Zr6Co16Si7 (Fm-3m)

The starting structure is Materials Project mp-672680.

VASP relaxed the atoms and the lattice in PBE, with PBE PAW potentials (Si, Co, Zr_sv), a 520 eV cutoff, Gaussian smearing of 0.1 eV and 4×4×4 k-points along the computed cell's own vectors. The spins are collinear and spin–orbit coupling is left out, so no moment has an orbital part. An atom's moment is the part within a sphere round it, so the atoms' moments needn't add up to the cell's.

Computing times, on virtual CPUs of a shared server
Method | k-points | Work | Runs | Total CPU time
PBE (VASP) | 4×4×4 | 1 cell of 29 atoms, relaxed | 4 | 6.3 h
A total includes any relaxation, mostly from another method's geometry, and further runs for band edges, spin states, other properties or references, whose cells and meshes can differ.

The PBE formation energy is against the pure elements, each relaxed by the same method, and has no fitted corrections. In a test on known compounds, such values lay typically 0.05 eV per atom from measured enthalpies, and over 0.18 in one case of ten. It doesn't show whether the crystal is stable against other compounds.

Property | Method and value
Net spin moment of the 29-atom cell | PBE gives 0.01 μB
Formation energy | PBE gives −0.677 eV/atom
Volume | PBE gives 12.72 Å³ per atom

In PBE the state given has no atom with a moment of 0.1 μB or more, and no gap or one of under 0.1 eV. Its spins started with sizes of 2.5 μB on Co. The crystal was relaxed from a start with parallel spins. No antiparallel start was tried, and one might keep its moments. The relaxation kept the symmetry of the atoms and their starting spins. Any distortions of under 0.02 Å were then averaged out.

The crystal is cubic (Fm-3m). Its 29-atom cell in extended XYZ format, in Å:
29
Lattice="0 5.6927 5.6927 5.6927 0 5.6927 5.6927 5.6927 0" pbc="T T T"
Si 2.846 5.693 2.846
Si 2.846 2.846 5.693
Si 5.693 5.693 5.693
Si 2.846 2.846 0
Si 2.846 0 2.846
Si 5.693 2.846 2.846
Si 0 2.846 2.846
Co 4.324 4.324 7.062
Co 3.748 1.945 3.748
Co 4.324 7.062 7.062
Co 9.44 7.638 7.638
Co 1.945 3.748 3.748
Co 7.638 7.638 9.44
Co 3.748 3.748 1.945
Co 7.062 4.324 4.324
Co 1.945 1.945 1.945
Co 7.062 7.062 4.324
Co 7.062 7.062 7.062
Co 7.062 4.324 7.062
Co 4.324 4.324 4.324
Co 9.44 9.44 9.44
Co 4.324 7.062 4.324
Co 7.638 9.44 7.638
Zr 9.036 5.693 5.693
Zr 5.693 5.693 9.036
Zr 2.349 5.693 5.693
Zr 5.693 5.693 2.349
Zr 5.693 9.036 5.693
Zr 5.693 2.349 5.693

Spin moments in μB, in the same order of atoms:
PBE: 0.00 0.00 0.00 0.00 0.00 0.00 0.00 0.00 0.00 0.00 0.00 0.00 0.00 0.00 0.00 0.00 0.00 0.00 0.00 0.00 0.00 0.00 0.00 0.00 0.00 0.00 0.00 0.00 0.00